Relaxed structures: HfPt2S2Se4

In HfPt2S2Se4, every Hf atom was replaced by Ti, Zr or Sn. Each began in the structure of HfPt2S2Se4, and the atoms and the lattice relaxed within its symmetry.

HfPt2S2Se4 (C2/m), relaxed in SCAN+rVV10 (VASP):
{"group": "C2/m", "cell": {"a": 13.67, "b": 3.663, "c": 8.21, "beta": 105.77}, "sites": [["Hf", "2c", 0, 0, 0.5], ["Pt", "4i", 0.1672, 0.5, 0.8255], ["S", "4i", 0.0167, 0.5, 0.2958], ["Se", "4i", 0.1512, 0, 0.0213], ["Se", "4i", 0.2002, 0, 0.637]]}

HfPt2S2Se4 (C2/m), relaxed in HSE06+D3(BJ) (our DFT code):
{"group": "C2/m", "cell": {"a": 13.047, "b": 3.653, "c": 7.96, "beta": 103.38}, "sites": [["Hf", "2c", 0, 0, 0.5], ["Pt", "4i", 0.167, 0.5, 0.8243], ["S", "4i", 0.0223, 0.5, 0.291], ["Se", "4i", 0.1462, 0, 0.0247], ["Se", "4i", 0.206, 0, 0.6321]]}

HfPt2S2Se4 (C2/m), relaxed in LDA (SIESTA):
{"group": "C2/m", "cell": {"a": 12.975, "b": 3.655, "c": 7.874, "beta": 103.6}, "sites": [["Hf", "2c", 0, 0, 0.5], ["Pt", "4i", 0.1647, 0.5, 0.8207], ["S", "4i", 0.0253, 0.5, 0.2925], ["Se", "4i", 0.1435, 0, 0.0282], ["Se", "4i", 0.2071, 0, 0.6255]]}

TiPt2S2Se4 (C2/m), unstable to distortion according to a learned potential, relaxed in rVV10 (our DFT code):
{"group": "C2/m", "cell": {"a": 13.118, "b": 3.683, "c": 8.283, "beta": 102.83}, "sites": [["Pt", "4i", 0.1654, 0.5, 0.8241], ["S", "4i", 0.0229, 0.5, 0.308], ["Se", "4i", 0.1429, 0, 0.0262], ["Se", "4i", 0.1991, 0, 0.626], ["Ti", "2c", 0, 0, 0.5]]}

TiPt2S2Se4 (C2/m), unstable to distortion according to a learned potential, relaxed in HSE06+D3(BJ) (our DFT code):
{"group": "C2/m", "cell": {"a": 12.619, "b": 3.578, "c": 7.993, "beta": 102.65}, "sites": [["Pt", "4i", 0.1652, 0.5, 0.8236], ["S", "4i", 0.0257, 0.5, 0.3061], ["Se", "4i", 0.1419, 0, 0.0261], ["Se", "4i", 0.2015, 0, 0.6265], ["Ti", "2c", 0, 0, 0.5]]}

TiPt2S2Se4 (C2/m), unstable to distortion according to a learned potential, relaxed in LDA (SIESTA):
{"group": "C2/m", "cell": {"a": 12.52, "b": 3.593, "c": 7.898, "beta": 102.04}, "sites": [["Pt", "4i", 0.1633, 0.5, 0.8213], ["S", "4i", 0.0284, 0.5, 0.3039], ["Se", "4i", 0.1391, 0, 0.0309], ["Se", "4i", 0.2033, 0, 0.6209], ["Ti", "2c", 0, 0, 0.5]]}

ZrPt2S2Se4 (C2/m), unstable to distortion according to a learned potential, relaxed in rVV10 (our DFT code):
{"group": "C2/m", "cell": {"a": 13.588, "b": 3.765, "c": 8.204, "beta": 103.85}, "sites": [["Pt", "4i", 0.1667, 0.5, 0.8237], ["S", "4i", 0.0206, 0.5, 0.2925], ["Se", "4i", 0.1475, 0, 0.0252], ["Se", "4i", 0.2044, 0, 0.6306], ["Zr", "2c", 0, 0, 0.5]]}

ZrPt2S2Se4 (C2/m), unstable to distortion according to a learned potential, relaxed in HSE06+D3(BJ) (our DFT code):
{"group": "C2/m", "cell": {"a": 13.093, "b": 3.663, "c": 7.877, "beta": 103.81}, "sites": [["Pt", "4i", 0.1664, 0.5, 0.8225], ["S", "4i", 0.0233, 0.5, 0.2885], ["Se", "4i", 0.1466, 0, 0.0249], ["Se", "4i", 0.2072, 0, 0.6305], ["Zr", "2c", 0, 0, 0.5]]}

ZrPt2S2Se4 (C2/m), unstable to distortion according to a learned potential, relaxed in LDA (SIESTA):
{"group": "C2/m", "cell": {"a": 13.04, "b": 3.675, "c": 7.813, "beta": 104.05}, "sites": [["Pt", "4i", 0.1643, 0.5, 0.8193], ["S", "4i", 0.0261, 0.5, 0.2887], ["Se", "4i", 0.144, 0, 0.0279], ["Se", "4i", 0.2089, 0, 0.6259], ["Zr", "2c", 0, 0, 0.5]]}

SnPt2S2Se4 (C2/m), relaxed in SCAN+rVV10 (VASP):
{"group": "C2/m", "cell": {"a": 13.051, "b": 3.696, "c": 8.434, "beta": 101.92}, "sites": [["Pt", "4i", 0.1694, 0.5, 0.8314], ["S", "4i", 0.0123, 0.5, 0.2896], ["Se", "4i", 0.146, 0, 0.0197], ["Se", "4i", 0.2023, 0, 0.6485], ["Sn", "2c", 0, 0, 0.5]]}

SnPt2S2Se4 (C2/m), relaxed in HSE06+D3(BJ) (our DFT code):
{"group": "C2/m", "cell": {"a": 12.241, "b": 3.688, "c": 8.174, "beta": 98.04}, "sites": [["Pt", "4i", 0.1694, 0.5, 0.8306], ["S", "4i", 0.0192, 0.5, 0.2875], ["Se", "4i", 0.1394, 0, 0.0241], ["Se", "4i", 0.2077, 0, 0.6412], ["Sn", "2c", 0, 0, 0.5]]}

SnPt2S2Se4 (C2/m), relaxed in LDA (SIESTA) (doubtful: it relaxed to a cell whose proportions differ from the given one's by over 8%):
{"group": "C2/m", "cell": {"a": 11.887, "b": 3.748, "c": 8.139, "beta": 95.07}, "sites": [["Pt", "4i", 0.1689, 0.5, 0.8313], ["S", "4i", 0.0213, 0.5, 0.2795], ["Se", "4i", 0.1345, 0, 0.0292], ["Se", "4i", 0.2137, 0, 0.6401], ["Sn", "2c", 0, 0, 0.5]]}

TiPt2S2Se4 (C2/m), held on the lattice of HfPt2S2Se4, relaxed in r2SCAN+D3(BJ) (our DFT code):
{"group": "C2/m", "cell": {"a": 13.574, "b": 3.679, "c": 8.206, "beta": 105.02}, "sites": [["Pt", "4i", 0.1658, 0.5, 0.8248], ["S", "4i", 0.0163, 0.5, 0.307], ["Se", "4i", 0.1496, 0, 0.0235], ["Se", "4i", 0.1933, 0, 0.63], ["Ti", "2c", 0, 0, 0.5]]}

TiPt2S2Se4 (C2/m), held on the lattice of HfPt2S2Se4, relaxed in rVV10 (our DFT code):
{"group": "C2/m", "cell": {"a": 13.515, "b": 3.751, "c": 8.272, "beta": 103.45}, "sites": [["Pt", "4i", 0.1656, 0.5, 0.8244], ["S", "4i", 0.0186, 0.5, 0.3072], ["Se", "4i", 0.1469, 0, 0.026], ["Se", "4i", 0.1951, 0, 0.6261], ["Ti", "2c", 0, 0, 0.5]]}

TiPt2S2Se4 (C2/m), held on the lattice of HfPt2S2Se4, relaxed in HSE06+D3(BJ) (our DFT code):
{"group": "C2/m", "cell": {"a": 13.042, "b": 3.654, "c": 7.96, "beta": 103.39}, "sites": [["Pt", "4i", 0.1654, 0.5, 0.8241], ["S", "4i", 0.0211, 0.5, 0.305], ["Se", "4i", 0.1462, 0, 0.0262], ["Se", "4i", 0.1971, 0, 0.6269], ["Ti", "2c", 0, 0, 0.5]]}

TiPt2S2Se4 (C2/m), held on the lattice of HfPt2S2Se4, relaxed in LDA (SIESTA):
{"group": "C2/m", "cell": {"a": 12.977, "b": 3.657, "c": 7.868, "beta": 103.58}, "sites": [["Pt", "4i", 0.1636, 0.5, 0.8205], ["S", "4i", 0.0238, 0.5, 0.3037], ["Se", "4i", 0.1435, 0, 0.0295], ["Se", "4i", 0.1994, 0, 0.6203], ["Ti", "2c", 0, 0, 0.5]]}
